GeSiBi2Cl2 (Pmm2)

This crystal was derived from GeSiAs2Cl2 (Pmm2; itself made from GeS2 by substitution) by replacing As by Bi.

We optimised the atoms and lattice with plane-wave r2SCAN+D3(BJ) in VASP, keeping the symmetry.

Computing times, on virtual CPUs of a shared server
Method | k-points | One run
r2SCAN+D3(BJ) (VASP) | 10×10×3 | not given
r2SCAN+D3(BJ) (GPAW) | 10×10×3 | 1.9 min on 8 CPUs
r2SCAN+rVV10 (VASP) | 10×10×3 | not given
One run is the wall time to compute the 6-atom cell from scratch, at fixed geometry with those k-points, plus any analysis of its bands, orbitals and charges, which differs between methods.

A machine-learned potential finds that this structure, once disturbed, distorts and gains at least 196 meV per atom. The density of states is a broadened average over interpolated bands, and can be 20% or more from the value at the Fermi level itself.

Property | r2SCAN+D3(BJ)
Formation energy (eV/atom) | 0.032
Volume per atom (Å³) | 30.61
Density of states at E_F (states/eV per atom) | 0.30

It has no band gap in r2SCAN+D3(BJ). With 13×13×4 k-points in place of 10×10×3, r2SCAN+D3(BJ) gives a density of states at E_F of 0.34 states/eV per atom.

In r2SCAN+D3(BJ) it is unstable against its elements.

The crystal is orthorhombic (Pmm2). Its primitive cell in JSON:
{"lattice_angstrom": [[3.9681, 0.0, 0.0], [0.0, 4.0575, 0.0], [0.0, 0.0, 11.4054]], "species": ["Si", "Cl", "Cl", "Ge", "Bi", "Bi"], "fractional": [[0.0, 0.0, 0.4798], [0.0, 0.5, 0.8669], [0.0, 0.5, 0.3785], [0.5, 0.5, 0.993], [0.5, 0.0, 0.6321], [0.5, 0.0, 0.1497]]}